Relaxed structures: Bi4Sb2Se3Te6

In Bi4Sb2Se3Te6, one Se atom in 9 (site 3 of 3) was replaced by P or Cl. All runs used one cell of 45 atoms, in which the atoms and the lattice relaxed.

Bi4Sb2Se3Te6 (P3m1), relaxed in rVV10:
{"group": "P3m1", "cell": {"a": 4.366, "c": 30.373}, "sites": [["Bi", "1a", 0, 0, 0.6044], ["Bi", "1b", "1/3", "2/3", 0.7287], ["Bi", "1b", "1/3", "2/3", 0.9425], ["Bi", "1c", "2/3", "1/3", 0.0669], ["Sb", "1a", 0, 0, 0.394], ["Sb", "1c", "2/3", "1/3", 0.2602], ["Se", "1a", 0, 0, 0.0042], ["Se", "1a", 0, 0, 0.2128], ["Se", "1c", "2/3", "1/3", 0.6662], ["Te", "1a", 0, 0, 0.7877], ["Te", "1b", "1/3", "2/3", 0.1258], ["Te", "1b", "1/3", "2/3", 0.3268], ["Te", "1b", "1/3", "2/3", 0.5452], ["Te", "1c", "2/3", "1/3", 0.4511], ["Te", "1c", "2/3", "1/3", 0.8833]]}

P substituting for Se (site 3 of 3) in Bi4Sb2Se3Te6 (P3m1), 1 in 9, relaxed in r2SCAN+D3(BJ):
{"group": "P31m", "cell": {"a": 7.371, "c": 30.356}, "sites": [["Bi", "1a", 0, 0, 0.0655], ["Bi", "2b", "1/3", "2/3", 0.0655], ["Bi", "3c", 0, 0.321, 0.7239], ["Bi", "3c", 0, 0.333, 0.942], ["Bi", "3c", 0, 0.6805, 0.6064], ["P", "1a", 0, 0, 0.6642], ["Sb", "1a", 0, 0, 0.2638], ["Sb", "2b", "1/3", "2/3", 0.2638], ["Sb", "3c", 0, 0.6673, 0.3956], ["Se", "2b", "1/3", "2/3", 0.6649], ["Se", "3c", 0, 0.6659, 0.217], ["Se", "3c", 0, 0.6664, 0.0037], ["Te", "1a", 0, 0, 0.4522], ["Te", "1a", 0, 0, 0.8832], ["Te", "2b", "1/3", "2/3", 0.4516], ["Te", "2b", "1/3", "2/3", 0.8836], ["Te", "3c", 0, 0.3332, 0.1239], ["Te", "3c", 0, 0.3333, 0.3288], ["Te", "3c", 0, 0.3348, 0.5466], ["Te", "3c", 0, 0.6645, 0.7829]]}

P substituting for Se (site 3 of 3) in Bi4Sb2Se3Te6 (P3m1), 1 in 9, relaxed in rVV10:
{"group": "P31m", "cell": {"a": 7.538, "c": 30.242}, "sites": [["Bi", "1a", 0, 0, 0.0668], ["Bi", "2b", "1/3", "2/3", 0.0666], ["Bi", "3c", 0, 0.322, 0.7262], ["Bi", "3c", 0, 0.3332, 0.9409], ["Bi", "3c", 0, 0.6804, 0.6064], ["P", "1a", 0, 0, 0.6649], ["Sb", "1a", 0, 0, 0.2609], ["Sb", "2b", "1/3", "2/3", 0.2612], ["Sb", "3c", 0, 0.6671, 0.3964], ["Se", "2b", "1/3", "2/3", 0.6658], ["Se", "3c", 0, 0.6659, 0.0035], ["Se", "3c", 0, 0.6665, 0.2128], ["Te", "1a", 0, 0, 0.4546], ["Te", "1a", 0, 0, 0.8806], ["Te", "2b", "1/3", "2/3", 0.4533], ["Te", "2b", "1/3", "2/3", 0.8814], ["Te", "3c", 0, 0.3335, 0.126], ["Te", "3c", 0, 0.3344, 0.3279], ["Te", "3c", 0, 0.335, 0.5452], ["Te", "3c", 0, 0.6641, 0.7865]]}

Cl substituting for Se (site 3 of 3) in Bi4Sb2Se3Te6 (P3m1), 1 in 9, relaxed in r2SCAN+D3(BJ):
{"group": "P31m", "cell": {"a": 7.433, "c": 30.47}, "sites": [["Bi", "1a", 0, 0, 0.0662], ["Bi", "2b", "1/3", "2/3", 0.0662], ["Bi", "3c", 0, 0.3332, 0.9447], ["Bi", "3c", 0, 0.3411, 0.7287], ["Bi", "3c", 0, 0.659, 0.6043], ["Cl", "1a", 0, 0, 0.6666], ["Sb", "1a", 0, 0, 0.2614], ["Sb", "2b", "1/3", "2/3", 0.2621], ["Sb", "3c", 0, 0.6664, 0.3912], ["Se", "2b", "1/3", "2/3", 0.6663], ["Se", "3c", 0, 0.666, 0.0044], ["Se", "3c", 0, 0.6671, 0.2162], ["Te", "1a", 0, 0, 0.4469], ["Te", "1a", 0, 0, 0.8863], ["Te", "2b", "1/3", "2/3", 0.4464], ["Te", "2b", "1/3", "2/3", 0.8868], ["Te", "3c", 0, 0.3329, 0.1236], ["Te", "3c", 0, 0.3331, 0.5475], ["Te", "3c", 0, 0.3337, 0.3264], ["Te", "3c", 0, 0.6672, 0.7853]]}

Cl substituting for Se (site 3 of 3) in Bi4Sb2Se3Te6 (P3m1), 1 in 9, relaxed in rVV10:
{"group": "P31m", "cell": {"a": 7.597, "c": 30.217}, "sites": [["Bi", "1a", 0, 0, 0.9329], ["Bi", "2b", "1/3", "2/3", 0.9328], ["Bi", "3c", 0, 0.3416, 0.3964], ["Bi", "3c", 0, 0.6588, 0.2696], ["Bi", "3c", 0, 0.6666, 0.057], ["Cl", "1a", 0, 0, 0.3331], ["Sb", "1a", 0, 0, 0.7405], ["Sb", "2b", "1/3", "2/3", 0.7401], ["Sb", "3c", 0, 0.3339, 0.6066], ["Se", "2b", "1/3", "2/3", 0.3334], ["Se", "3c", 0, 0.3329, 0.7874], ["Se", "3c", 0, 0.3339, 0.9963], ["Te", "1a", 0, 0, 0.117], ["Te", "1a", 0, 0, 0.5495], ["Te", "2b", "1/3", "2/3", 0.1165], ["Te", "2b", "1/3", "2/3", 0.55], ["Te", "3c", 0, 0.333, 0.2116], ["Te", "3c", 0, 0.6664, 0.6734], ["Te", "3c", 0, 0.6667, 0.4546], ["Te", "3c", 0, 0.6672, 0.8741]]}
